Relaxed structures: Nb3Si5C8

A uniaxial stress strained Nb3Si5C8 along [1-100]. Positive strain is tensile. Indices refer to the conventional cell of the ordered crystal (P3m1). The atoms and the rest of the lattice relaxed, so that the only stress is the imposed one.

Nb3Si5C8 (P3m1), -1.2% uniaxial strain along [1-100], relaxed in r2SCAN (VASP):
{"group": "Cm", "cell": {"a": 5.445, "b": 3.191, "c": 21.656, "beta": 90.03}, "sites": [["C", "2a", 0.001, 0, 0.0053], ["C", "2a", 0.0018, 0, 0.2361], ["C", "2a", 0.163, 0.5, 0.3771], ["C", "2a", 0.1653, 0.5, 0.891], ["C", "2a", 0.3338, 0, 0.6336], ["C", "2a", 0.3369, 0, 0.1206], ["C", "2a", 0.4978, 0.5, 0.7473], ["C", "2a", 0.4998, 0.5, 0.4903], ["Nb", "2a", 0.0004, 0, 0.8491], ["Nb", "2a", 0.4985, 0.5, 0.5923], ["Nb", "2a", 0.499, 0.5, 0.3366], ["Si", "2a", 0.0024, 0, 0.0938], ["Si", "2a", 0.1651, 0.5, 0.4675], ["Si", "2a", 0.1667, 0.5, 0.9777], ["Si", "2a", 0.3324, 0, 0.724], ["Si", "2a", 0.3361, 0, 0.2097]]}

Nb3Si5C8 (P3m1), -1.2% uniaxial strain along [1-100], relaxed in PBEsol (GPAW):
{"group": "Cm", "cell": {"a": 5.425, "b": 3.179, "c": 21.621, "beta": 90.02}, "sites": [["C", "2a", 0.0002, 0, 0.9947], ["C", "2a", 0.0013, 0, 0.5093], ["C", "2a", 0.165, 0.5, 0.1096], ["C", "2a", 0.1652, 0.5, 0.623], ["C", "2a", 0.3342, 0, 0.3668], ["C", "2a", 0.3359, 0, 0.879], ["C", "2a", 0.4977, 0.5, 0.2522], ["C", "2a", 0.4998, 0.5, 0.7631], ["Nb", "2a", 0.0004, 0, 0.1517], ["Nb", "2a", 0.0006, 0, 0.6636], ["Nb", "2a", 0.4991, 0.5, 0.4083], ["Si", "2a", 0.0013, 0, 0.9059], ["Si", "2a", 0.1658, 0.5, 0.0223], ["Si", "2a", 0.1665, 0.5, 0.5325], ["Si", "2a", 0.3326, 0, 0.2763], ["Si", "2a", 0.3346, 0, 0.7897]]}

Nb3Si5C8 (P3m1), +1.2% uniaxial strain along [1-100], relaxed in r2SCAN (VASP):
{"group": "Cm", "cell": {"a": 5.578, "b": 3.175, "c": 21.542, "beta": 90.01}, "sites": [["C", "2a", 0.0004, 0, 0.005], ["C", "2a", 0.0008, 0, 0.2365], ["C", "2a", 0.1679, 0.5, 0.6331], ["C", "2a", 0.1693, 0.5, 0.1207], ["C", "2a", 0.3306, 0, 0.3768], ["C", "2a", 0.3318, 0, 0.8903], ["C", "2a", 0.4987, 0.5, 0.7469], ["C", "2a", 0.4999, 0.5, 0.4901], ["Nb", "2a", 0.0003, 0, 0.8492], ["Nb", "2a", 0.4993, 0.5, 0.5927], ["Nb", "2a", 0.4996, 0.5, 0.3374], ["Si", "2a", 0.0017, 0, 0.094], ["Si", "2a", 0.1664, 0.5, 0.7238], ["Si", "2a", 0.1683, 0.5, 0.2103], ["Si", "2a", 0.3322, 0, 0.4676], ["Si", "2a", 0.333, 0, 0.9774]]}

Nb3Si5C8 (P3m1), +1.2% uniaxial strain along [1-100], relaxed in PBEsol (GPAW):
{"group": "Cm", "cell": {"a": 5.557, "b": 3.163, "c": 21.495, "beta": 90.01}, "sites": [["C", "2a", 0.0001, 0, 0.9951], ["C", "2a", 0.0011, 0, 0.5095], ["C", "2a", 0.1678, 0.5, 0.3673], ["C", "2a", 0.169, 0.5, 0.879], ["C", "2a", 0.3315, 0, 0.1103], ["C", "2a", 0.3317, 0, 0.6233], ["C", "2a", 0.4982, 0.5, 0.2527], ["C", "2a", 0.4999, 0.5, 0.7628], ["Nb", "2a", 0.0001, 0, 0.1514], ["Nb", "2a", 0.0003, 0, 0.6627], ["Nb", "2a", 0.4994, 0.5, 0.4079], ["Si", "2a", 0.0012, 0, 0.9057], ["Si", "2a", 0.1662, 0.5, 0.2763], ["Si", "2a", 0.1678, 0.5, 0.7891], ["Si", "2a", 0.3325, 0, 0.0226], ["Si", "2a", 0.3332, 0, 0.5323]]}

Nb3Si5C8 (P3m1), +2.4% uniaxial strain along [1-100], relaxed in r2SCAN (VASP):
{"group": "Cm", "cell": {"a": 5.644, "b": 3.168, "c": 21.479, "beta": 90.03}, "sites": [["C", "2a", 0.0006, 0, 0.0048], ["C", "2a", 0.0013, 0, 0.2368], ["C", "2a", 0.1696, 0.5, 0.6329], ["C", "2a", 0.1714, 0.5, 0.1207], ["C", "2a", 0.3281, 0, 0.3767], ["C", "2a", 0.3301, 0, 0.8899], ["C", "2a", 0.498, 0.5, 0.7467], ["C", "2a", 0.4997, 0.5, 0.4901], ["Nb", "2a", 0.0004, 0, 0.8493], ["Nb", "2a", 0.499, 0.5, 0.593], ["Nb", "2a", 0.4993, 0.5, 0.3378], ["Si", "2a", 0.003, 0, 0.0941], ["Si", "2a", 0.1664, 0.5, 0.7237], ["Si", "2a", 0.1694, 0.5, 0.2106], ["Si", "2a", 0.3312, 0, 0.4677], ["Si", "2a", 0.3326, 0, 0.9772]]}

Nb3Si5C8 (P3m1), +2.4% uniaxial strain along [1-100], relaxed in PBEsol (GPAW):
{"group": "Cm", "cell": {"a": 5.623, "b": 3.156, "c": 21.427, "beta": 90.03}, "sites": [["C", "2a", 0.0002, 0, 0.9953], ["C", "2a", 0.0021, 0, 0.5096], ["C", "2a", 0.1692, 0.5, 0.3676], ["C", "2a", 0.1708, 0.5, 0.879], ["C", "2a", 0.3297, 0, 0.1107], ["C", "2a", 0.3304, 0, 0.6234], ["C", "2a", 0.4968, 0.5, 0.2529], ["C", "2a", 0.4994, 0.5, 0.7626], ["Nb", "2a", 0.0001, 0, 0.1513], ["Nb", "2a", 0.0007, 0, 0.6623], ["Nb", "2a", 0.4992, 0.5, 0.4076], ["Si", "2a", 0.0022, 0, 0.9056], ["Si", "2a", 0.1659, 0.5, 0.2764], ["Si", "2a", 0.1684, 0.5, 0.7888], ["Si", "2a", 0.3319, 0, 0.0228], ["Si", "2a", 0.333, 0, 0.5321]]}

Nb3Si5C8 (P3m1), +2.4% uniaxial strain along [1-100], other dimensions held, relaxed in r2SCAN (VASP):
{"group": "Cm", "cell": {"a": 5.644, "b": 3.182, "c": 21.601, "beta": 90.0}, "sites": [["C", "2a", 0.0008, 0, 0.9952], ["C", "2a", 0.0013, 0, 0.7632], ["C", "2a", 0.169, 0.5, 0.3671], ["C", "2a", 0.1708, 0.5, 0.8793], ["C", "2a", 0.3287, 0, 0.6234], ["C", "2a", 0.3307, 0, 0.11], ["C", "2a", 0.498, 0.5, 0.2531], ["C", "2a", 0.4994, 0.5, 0.5098], ["Nb", "2a", 0.0004, 0, 0.1506], ["Nb", "2a", 0.499, 0.5, 0.407], ["Nb", "2a", 0.4994, 0.5, 0.6623], ["Si", "2a", 0.0028, 0, 0.906], ["Si", "2a", 0.1661, 0.5, 0.2763], ["Si", "2a", 0.1692, 0.5, 0.7896], ["Si", "2a", 0.3313, 0, 0.5324], ["Si", "2a", 0.3332, 0, 0.0228]]}

Nb3Si5C8 (P3m1), +2.4% uniaxial strain along [1-100], other dimensions held, relaxed in PBEsol (GPAW):
{"group": "Cm", "cell": {"a": 5.623, "b": 3.17, "c": 21.56, "beta": 90.0}, "sites": [["C", "2a", 0.0001, 0, 0.9952], ["C", "2a", 0.0015, 0, 0.5094], ["C", "2a", 0.1687, 0.5, 0.3676], ["C", "2a", 0.1702, 0.5, 0.879], ["C", "2a", 0.3303, 0, 0.1106], ["C", "2a", 0.3308, 0, 0.6236], ["C", "2a", 0.4975, 0.5, 0.2526], ["C", "2a", 0.4999, 0.5, 0.7626], ["Nb", "2a", 0, 0, 0.1513], ["Nb", "2a", 0.0005, 0, 0.6624], ["Nb", "2a", 0.4992, 0.5, 0.4076], ["Si", "2a", 0.0019, 0, 0.9057], ["Si", "2a", 0.166, 0.5, 0.2764], ["Si", "2a", 0.1683, 0.5, 0.7889], ["Si", "2a", 0.3321, 0, 0.0228], ["Si", "2a", 0.3329, 0, 0.5323]]}
